Relaxed structures: Mg3Cd2Zn2O7

One point defect at a time was put into Mg3Cd2Zn2O7: Mg vacancy (site 1 of 3); Zn vacancy (site 1 of 2); Cd-on-Zn antisite (site 2 of 2). The perfect cell has 42 atoms. Its lattice was held, and the atoms relaxed.

A neutral Mg vacancy (site 1 of 3) in Mg3Cd2Zn2O7 (Cm), 42-atom cell, spin-polarized, relaxed in r2SCAN:
41
Lattice="5.4885 -4.9595 0.0074 5.4885 4.9595 0.0074 -0.9845 0 9.9867" pbc="T T T"
O 5.047 0 0.846
O 4.928 -3.072 0.971
O 4.928 3.072 0.971
Mg 8.531 -1.659 1.271
Mg 3.119 0 1.299
Mg 8.531 1.659 1.271
O 2.652 -1.642 2.293
O 8.158 0 2.28
O 2.652 1.642 2.293
Cd 5.993 -3.345 2.757
Cd 6.011 0 2.773
Cd 5.993 3.345 2.757
O 5.603 -1.657 4.131
O 0.083 0 4.148
O 5.603 1.657 4.131
Cd 3.416 -1.657 4.325
Cd 8.875 0 4.335
Cd 3.416 1.657 4.325
O 8.336 -1.657 5.644
O 2.843 0 5.611
O 8.336 1.657 5.644
Zn 6.381 -1.648 5.907
Zn 0.899 0 5.911
Zn 6.381 1.648 5.907
O 5.914 -3.3 6.899
O 5.897 0 6.898
O 5.914 3.3 6.899
Zn 3.973 -3.305 7.247
Zn 3.937 0 7.231
Zn 3.973 3.305 7.247
O 8.875 0 8.042
O 3.495 -1.664 8.197
O 3.495 1.664 8.197
Mg 1.525 -1.682 8.541
Mg 1.525 1.682 8.541
Mg 6.977 0 8.57
O 1.382 0 9.497
O 6.526 -1.644 9.557
O 6.526 1.644 9.557
Mg 4.572 -1.64 9.853
Mg 4.572 1.64 9.853

A neutral Mg vacancy (site 1 of 3) in Mg3Cd2Zn2O7 (Cm), 42-atom cell, spin-polarized, relaxed in PBEsol:
41
Lattice="5.4944 -4.9652 0.0127 5.4944 4.9652 0.0127 -0.9759 0 9.95" pbc="T T T"
O 5.06 0 0.86
O 4.925 -3.063 0.993
O 4.925 3.063 0.993
Mg 8.532 -1.663 1.288
Mg 3.118 0 1.294
Mg 8.532 1.663 1.288
O 2.639 -1.64 2.303
O 8.159 0 2.298
O 2.639 1.64 2.303
Cd 5.995 -3.346 2.757
Cd 6.019 0 2.773
Cd 5.995 3.346 2.757
O 5.604 -1.656 4.122
O 0.082 0 4.13
O 5.604 1.656 4.122
Cd 3.427 -1.652 4.311
Cd 8.892 0 4.335
Cd 3.427 1.652 4.311
O 8.347 -1.668 5.616
O 2.849 0 5.594
O 8.347 1.668 5.616
Zn 6.397 -1.65 5.889
Zn 0.905 0 5.889
Zn 6.397 1.65 5.889
O 5.925 -3.303 6.862
O 5.908 0 6.863
O 5.925 3.303 6.862
Zn 3.982 -3.326 7.227
Zn 3.953 0 7.211
Zn 3.982 3.326 7.227
O 8.903 0 8.016
O 3.523 -1.67 8.154
O 3.523 1.67 8.154
Mg 1.541 -1.674 8.51
Mg 7.016 0 8.537
Mg 1.541 1.674 8.51
O 6.549 -1.647 9.526
O 1.405 0 9.459
O 6.549 1.647 9.526
Mg 4.593 -1.643 9.825
Mg 4.593 1.643 9.825

A neutral Zn vacancy (site 1 of 2) in Mg3Cd2Zn2O7 (Cm), 42-atom cell, spin-polarized, relaxed in r2SCAN:
41
Lattice="5.4885 -4.9595 0.0074 5.4885 4.9595 0.0074 -0.9845 0 9.9867" pbc="T T T"
O 5.025 -3.306 0.808
O 5.035 0 0.848
O 5.025 3.306 0.808
Mg 3.102 0 1.244
Mg 8.598 -1.633 1.269
Mg 8.598 1.633 1.269
O 2.715 -1.664 2.23
O 2.715 1.664 2.23
O 8.234 0 2.322
Cd 6.05 -3.292 2.735
Cd 6.05 3.292 2.735
Cd 6.09 0 2.77
O 0.193 0 3.991
O 5.561 -1.646 4.096
O 5.561 1.646 4.096
Cd 3.368 -1.686 4.305
Cd 3.368 1.686 4.305
Cd 9.088 0 4.41
O 8.3 -1.634 5.626
O 3.047 0 5.591
O 8.3 1.634 5.626
Zn 6.356 -1.648 5.868
Zn 6.356 1.648 5.868
O 5.871 0 6.89
O 5.797 -3.055 7.032
O 5.797 3.055 7.032
Zn 3.906 -3.292 7.248
Zn 3.906 3.292 7.248
Zn 3.928 0 7.291
O 8.934 0 8.23
O 3.43 -1.634 8.263
O 3.43 1.634 8.263
Mg 1.482 -1.657 8.568
Mg 6.985 0 8.562
Mg 1.482 1.657 8.568
O 6.532 -1.631 9.597
O 1.029 0 9.564
O 6.532 1.631 9.597
Mg -0.925 0 9.85
Mg 4.573 -1.65 9.878
Mg 4.573 1.65 9.878

A neutral Zn vacancy (site 1 of 2) in Mg3Cd2Zn2O7 (Cm), 42-atom cell, spin-polarized, relaxed in PBEsol:
41
Lattice="5.4944 -4.9652 0.0127 5.4944 4.9652 0.0127 -0.9759 0 9.95" pbc="T T T"
O 5.035 -3.307 0.818
O 5.041 0 0.847
O 5.035 3.307 0.818
Mg 8.61 -1.642 1.287
Mg 3.105 0 1.257
Mg 8.61 1.642 1.287
O 2.719 -1.664 2.257
O 8.209 0 2.319
O 2.719 1.664 2.257
Cd 6.068 -3.291 2.736
Cd 6.068 3.291 2.736
Cd 6.074 0 2.763
O 0.106 0 3.928
O 5.575 -1.651 4.083
O 5.575 1.651 4.083
Cd 3.383 -1.652 4.329
Cd 3.383 1.652 4.329
Cd 9.036 0 4.385
O 8.309 -1.638 5.612
O 3.017 0 5.591
O 8.309 1.638 5.612
Zn 6.362 -1.652 5.86
Zn 6.362 1.652 5.86
O 5.906 0 6.865
O 5.807 -3.064 7
O 5.807 3.064 7
Zn 3.93 -3.297 7.219
Zn 3.952 0 7.243
Zn 3.93 3.297 7.219
O 3.459 -1.636 8.224
O 8.971 0 8.202
O 3.459 1.636 8.224
Mg 1.502 -1.653 8.517
Mg 7.017 0 8.535
Mg 1.502 1.653 8.517
O 1.052 0 9.532
O 6.565 -1.639 9.568
O 6.565 1.639 9.568
Mg 4.603 -1.652 9.843
Mg -0.903 0 9.821
Mg 4.603 1.652 9.843

A neutral Cd-on-Zn antisite (site 2 of 2) in Mg3Cd2Zn2O7 (Cm), 42-atom cell, relaxed in r2SCAN:
42
Lattice="5.4885 -4.9595 0.0074 5.4885 4.9595 0.0074 -0.9845 0 9.9867" pbc="T T T"
O 5.004 0 0.842
O 5.021 -3.322 0.885
O 5.021 3.322 0.885
Mg 3.08 0 1.23
Mg 8.574 -1.644 1.252
Mg 8.574 1.644 1.252
O 2.696 -1.655 2.217
O 8.166 0 2.249
O 2.696 1.655 2.217
Cd 6.058 -3.329 2.796
Cd 6.026 0 2.758
Cd 6.058 3.329 2.796
O 5.64 -1.651 4.119
O 0.022 0 4.102
O 5.64 1.651 4.119
Cd 3.458 -1.688 4.266
Cd 8.83 0 4.331
Cd 3.458 1.688 4.266
O 2.732 0 5.406
O 8.384 -1.682 5.628
O 8.384 1.682 5.628
Zn 6.441 -1.686 5.9
Zn 0.834 0 5.87
Zn 6.441 1.686 5.9
O 5.902 -3.309 6.905
O 6.081 0 6.865
O 5.902 3.309 6.905
Cd 3.934 0 7.195
Zn 3.949 -3.339 7.264
Zn 3.949 3.339 7.264
O 3.411 -1.779 8.338
O 8.968 0 8.292
O 3.411 1.779 8.338
Mg 1.466 -1.677 8.574
Mg 7.016 0 8.586
Mg 1.466 1.677 8.574
O 6.491 -1.636 9.587
O 1.025 0 9.554
O 6.491 1.636 9.587
Mg 4.549 -1.672 9.926
Mg -0.919 0 9.907
Mg 4.549 1.672 9.926

A neutral Cd-on-Zn antisite (site 2 of 2) in Mg3Cd2Zn2O7 (Cm), 42-atom cell, relaxed in PBEsol:
42
Lattice="5.4944 -4.9652 0.0127 5.4944 4.9652 0.0127 -0.9759 0 9.95" pbc="T T T"
O 5.026 -3.326 0.892
O 5.01 0 0.854
O 5.026 3.326 0.892
Mg 3.081 0 1.242
Mg 8.582 -1.646 1.268
Mg 8.582 1.646 1.268
O 2.689 -1.657 2.225
O 2.689 1.657 2.225
O 8.168 0 2.264
Cd 6.063 -3.331 2.793
Cd 6.036 0 2.762
Cd 6.063 3.331 2.793
O 5.635 -1.654 4.104
O 0.028 0 4.084
O 5.635 1.654 4.104
Cd 3.461 -1.687 4.258
Cd 8.855 0 4.327
Cd 3.461 1.687 4.258
O 2.745 0 5.399
O 8.393 -1.681 5.611
O 8.393 1.681 5.611
Zn 0.846 0 5.847
Zn 6.449 -1.686 5.875
Zn 6.449 1.686 5.875
O 6.088 0 6.833
O 5.913 -3.312 6.873
O 5.913 3.312 6.873
Zn 3.964 -3.342 7.235
Cd 3.952 0 7.179
Zn 3.964 3.342 7.235
O 3.432 -1.782 8.306
O 8.994 0 8.261
O 3.432 1.782 8.306
Mg 1.482 -1.679 8.536
Mg 1.482 1.679 8.536
Mg 7.038 0 8.554
O 1.042 0 9.518
O 6.515 -1.638 9.557
O 6.515 1.638 9.557
Mg 4.571 -1.673 9.901
Mg -0.905 0 9.873
Mg 4.571 1.673 9.901
